Relaxed structures: CaSc4Ni5

Films of CaSc4Ni5 with (110) faces were cut to different thicknesses. Each has the bulk's composition, and bare surfaces. Indices refer to the conventional cell of the ordered crystal (P4/mmm). The in-plane lattice was held at the bulk's, and all atoms relaxed.

The (110) surface of CaSc4Ni5 (P4/mmm), 4.5 Å film, relaxed in r2SCAN:
20
Lattice="16.0081 0 0 0 4.5197 0 0 0 15.2426" pbc="T T F"
Ca 0 2.26 6.219
Sc 3.407 2.26 6.406
Sc 6.468 2.26 6.449
Sc 9.54 2.26 6.449
Sc 12.601 2.26 6.406
Ni 4.927 0 6.852
Ni 8.004 0 6.85
Ni 11.081 0 6.852
Ni 1.981 0 6.973
Ni 14.027 0 6.973
Ni 1.981 2.26 8.27
Ni 14.027 2.26 8.27
Ni 4.927 2.26 8.391
Ni 8.004 2.26 8.392
Ni 11.081 2.26 8.391
Sc 3.407 0 8.837
Sc 6.468 0 8.794
Sc 9.54 0 8.794
Sc 12.601 0 8.837
Ca 0 0 9.024

The (110) surface of CaSc4Ni5 (P4/mmm), 4.5 Å film, relaxed in PBEsol:
20
Lattice="15.8587 0 0 0 4.4852 0 0 0 15.2426" pbc="T T F"
Ca 0 2.243 6.24
Sc 3.363 2.243 6.408
Sc 12.496 2.243 6.408
Sc 6.404 2.243 6.452
Sc 9.455 2.243 6.452
Ni 4.873 0 6.858
Ni 7.929 0 6.857
Ni 10.986 0 6.858
Ni 1.958 0 6.959
Ni 13.901 0 6.959
Ni 1.958 2.243 8.284
Ni 13.901 2.243 8.284
Ni 4.873 2.243 8.384
Ni 7.929 2.243 8.385
Ni 10.986 2.243 8.384
Sc 3.363 0 8.834
Sc 6.404 0 8.791
Sc 9.455 0 8.791
Sc 12.496 0 8.834
Ca 0 0 9.003

The (110) surface of CaSc4Ni5 (P4/mmm), 6.7 Å film, relaxed in r2SCAN:
30
Lattice="16.0081 0 0 0 4.5197 0 0 0 17.4852" pbc="T T F"
Ca 0 2.26 6.119
Sc 3.372 2.26 6.534
Sc 6.461 2.26 6.491
Sc 9.547 2.26 6.491
Sc 12.636 2.26 6.534
Ni 2.052 0 6.68
Ni 4.912 0 6.715
Ni 8.004 0 6.732
Ni 11.096 0 6.715
Ni 13.956 0 6.68
Ca 0 0 8.743
Sc 3.371 0 8.743
Sc 6.459 0 8.743
Sc 9.549 0 8.743
Sc 12.637 0 8.743
Ni 1.992 2.26 8.743
Ni 4.964 2.26 8.743
Ni 8.004 2.26 8.743
Ni 11.044 2.26 8.743
Ni 14.016 2.26 8.743
Ni 2.052 0 10.805
Ni 4.912 0 10.77
Ni 8.004 0 10.753
Ni 11.096 0 10.77
Ni 13.956 0 10.805
Sc 3.372 2.26 10.952
Sc 6.461 2.26 10.994
Sc 9.547 2.26 10.994
Sc 12.636 2.26 10.952
Ca 0 2.26 11.366

The (110) surface of CaSc4Ni5 (P4/mmm), 6.7 Å film, relaxed in PBEsol:
30
Lattice="15.8587 0 0 0 4.4852 0 0 0 17.4852" pbc="T T F"
Ca 0 2.243 6.148
Sc 3.333 2.243 6.549
Sc 6.397 2.243 6.511
Sc 9.462 2.243 6.511
Sc 12.525 2.243 6.549
Ni 2.016 0 6.695
Ni 4.866 0 6.724
Ni 7.929 0 6.742
Ni 10.992 0 6.724
Ni 13.843 0 6.695
Ca 0 0 8.743
Sc 3.335 0 8.743
Sc 6.396 0 8.743
Sc 9.463 0 8.743
Sc 12.524 0 8.743
Ni 1.965 2.243 8.743
Ni 4.911 2.243 8.743
Ni 7.929 2.243 8.743
Ni 10.947 2.243 8.743
Ni 13.894 2.243 8.743
Ni 7.929 0 10.743
Ni 2.016 0 10.79
Ni 4.866 0 10.761
Ni 10.992 0 10.761
Ni 13.843 0 10.79
Sc 3.333 2.243 10.936
Sc 12.525 2.243 10.936
Sc 6.397 2.243 10.975
Sc 9.462 2.243 10.975
Ca 0 2.243 11.337
